Relaxed structures: InAs

Superlattices of InAs and GaAs were built with (0001) interfaces. Each has n planes of In and then n of Ga, and n was varied. Each stands free: its atoms and lattice relaxed, so the two kinds of layer share one in-plane lattice. The two pure crystals are given unstrained, in the same structure.

InAs (P63mc), relaxed in r2SCAN (VASP):
{"group": "P6_3mc", "cell": {"a": 4.311, "c": 7.084}, "sites": [["As", "2b", "1/3", "2/3", 0.3749], ["In", "2b", "1/3", "2/3", 0.0005]]}

InAs (P63mc), relaxed in r2SCAN0 (VASP):
{"group": "P6_3mc", "cell": {"a": 4.276, "c": 7.026}, "sites": [["As", "2b", "1/3", "2/3", 0.3749], ["In", "2b", "1/3", "2/3", 0.0005]]}

InGaAs2 (P3m1), 1 + 1 superlattice, relaxed in r2SCAN (VASP):
{"group": "P3m1", "cell": {"a": 4.151, "c": 6.864}, "sites": [["As", "1b", "1/3", "2/3", 0.359], ["As", "1c", "2/3", "1/3", 0.8882], ["Ga", "1b", "1/3", "2/3", 0.0011], ["In", "1c", "2/3", "1/3", 0.5026]]}

InGaAs2 (P3m1), 1 + 1 superlattice, relaxed in PBEsol (VASP):
{"group": "P3m1", "cell": {"a": 4.142, "c": 6.848}, "sites": [["As", "1b", "1/3", "2/3", 0.3591], ["As", "1c", "2/3", "1/3", 0.8883], ["Ga", "1b", "1/3", "2/3", 0.0003], ["In", "1c", "2/3", "1/3", 0.503]]}

InGaAs2 (P3m1), 1 + 1 superlattice, relaxed in LDA (GPAW):
{"group": "P3m1", "cell": {"a": 4.105, "c": 6.784}, "sites": [["As", "1b", "1/3", "2/3", 0.3603], ["As", "1c", "2/3", "1/3", 0.8873], ["Ga", "1b", "1/3", "2/3", 0.0002], ["In", "1c", "2/3", "1/3", 0.503]]}

InGaAs2 (P3m1), 1 + 1 superlattice, relaxed in r2SCAN0 (VASP):
{"group": "P3m1", "cell": {"a": 4.122, "c": 6.818}, "sites": [["As", "1b", "1/3", "2/3", 0.3594], ["As", "1c", "2/3", "1/3", 0.8879], ["Ga", "1b", "1/3", "2/3", 0.0009], ["In", "1c", "2/3", "1/3", 0.5026]]}

InGaAs2 (P3m1), 1 + 1 superlattice, relaxed in HSE06 (VASP):
{"group": "P3m1", "cell": {"a": 4.16, "c": 6.869}, "sites": [["As", "1b", "1/3", "2/3", 0.36], ["As", "1c", "2/3", "1/3", 0.8878], ["Ga", "1b", "1/3", "2/3", 0.001], ["In", "1c", "2/3", "1/3", 0.502]]}

InGaAs2 (P3m1), 2 + 2 superlattice, relaxed in r2SCAN (VASP):
{"group": "P3m1", "cell": {"a": 4.151, "c": 13.73}, "sites": [["As", "1b", "1/3", "2/3", 0.1874], ["As", "1b", "1/3", "2/3", 0.6861], ["As", "1c", "2/3", "1/3", 0.423], ["As", "1c", "2/3", "1/3", 0.9507], ["Ga", "1b", "1/3", "2/3", 0.0072], ["Ga", "1c", "2/3", "1/3", 0.244], ["In", "1b", "1/3", "2/3", 0.4946], ["In", "1c", "2/3", "1/3", 0.7578]]}

InGaAs2 (P3m1), 2 + 2 superlattice, relaxed in PBEsol (VASP):
{"group": "P3m1", "cell": {"a": 4.143, "c": 13.704}, "sites": [["As", "1b", "1/3", "2/3", 0.1874], ["As", "1b", "1/3", "2/3", 0.6861], ["As", "1c", "2/3", "1/3", 0.423], ["As", "1c", "2/3", "1/3", 0.9507], ["Ga", "1b", "1/3", "2/3", 0.007], ["Ga", "1c", "2/3", "1/3", 0.2437], ["In", "1b", "1/3", "2/3", 0.4948], ["In", "1c", "2/3", "1/3", 0.7581]]}

InGaAs2 (P3m1), 2 + 2 superlattice, relaxed in HSE06 (VASP):
{"group": "P3m1", "cell": {"a": 4.154, "c": 13.727}, "sites": [["As", "1b", "1/3", "2/3", 0.1876], ["As", "1b", "1/3", "2/3", 0.6862], ["As", "1c", "2/3", "1/3", 0.4237], ["As", "1c", "2/3", "1/3", 0.9502], ["Ga", "1b", "1/3", "2/3", 0.007], ["Ga", "1c", "2/3", "1/3", 0.2442], ["In", "1b", "1/3", "2/3", 0.4946], ["In", "1c", "2/3", "1/3", 0.7574]]}

InGaAs2 (P3m1), 3 + 3 superlattice, relaxed in r2SCAN (VASP):
{"group": "P3m1", "cell": {"a": 4.15, "c": 20.608}, "sites": [["As", "1b", "1/3", "2/3", 0.1293], ["As", "1b", "1/3", "2/3", 0.4443], ["As", "1b", "1/3", "2/3", 0.795], ["As", "1c", "2/3", "1/3", 0.2872], ["As", "1c", "2/3", "1/3", 0.6196], ["As", "1c", "2/3", "1/3", 0.9715], ["Ga", "1b", "1/3", "2/3", 0.0093], ["Ga", "1b", "1/3", "2/3", 0.3251], ["Ga", "1c", "2/3", "1/3", 0.1672], ["In", "1b", "1/3", "2/3", 0.6674], ["In", "1c", "2/3", "1/3", 0.492], ["In", "1c", "2/3", "1/3", 0.8429]]}

InGaAs2 (P3m1), 3 + 3 superlattice, relaxed in PBEsol (VASP):
{"group": "P3m1", "cell": {"a": 4.141, "c": 20.576}, "sites": [["As", "1b", "1/3", "2/3", 0.1292], ["As", "1b", "1/3", "2/3", 0.4442], ["As", "1b", "1/3", "2/3", 0.7951], ["As", "1c", "2/3", "1/3", 0.2873], ["As", "1c", "2/3", "1/3", 0.6196], ["As", "1c", "2/3", "1/3", 0.9716], ["Ga", "1b", "1/3", "2/3", 0.0091], ["Ga", "1b", "1/3", "2/3", 0.3246], ["Ga", "1c", "2/3", "1/3", 0.1671], ["In", "1b", "1/3", "2/3", 0.6676], ["In", "1c", "2/3", "1/3", 0.492], ["In", "1c", "2/3", "1/3", 0.8433]]}

InGaAs2 (P3m1), 3 + 3 superlattice, relaxed in HSE06 (VASP):
{"group": "P3m1", "cell": {"a": 4.154, "c": 20.588}, "sites": [["As", "1b", "1/3", "2/3", 0.1293], ["As", "1b", "1/3", "2/3", 0.4449], ["As", "1b", "1/3", "2/3", 0.795], ["As", "1c", "2/3", "1/3", 0.2875], ["As", "1c", "2/3", "1/3", 0.6199], ["As", "1c", "2/3", "1/3", 0.9711], ["Ga", "1b", "1/3", "2/3", 0.0089], ["Ga", "1b", "1/3", "2/3", 0.3252], ["Ga", "1c", "2/3", "1/3", 0.1672], ["In", "1b", "1/3", "2/3", 0.6672], ["In", "1c", "2/3", "1/3", 0.4921], ["In", "1c", "2/3", "1/3", 0.8425]]}

GaAs (P63mc), relaxed in r2SCAN0 (VASP):
{"group": "P6_3mc", "cell": {"a": 3.969, "c": 6.547}, "sites": [["As", "2b", "1/3", "2/3", 0.3746], ["Ga", "2b", "1/3", "2/3", 0.0008]]}
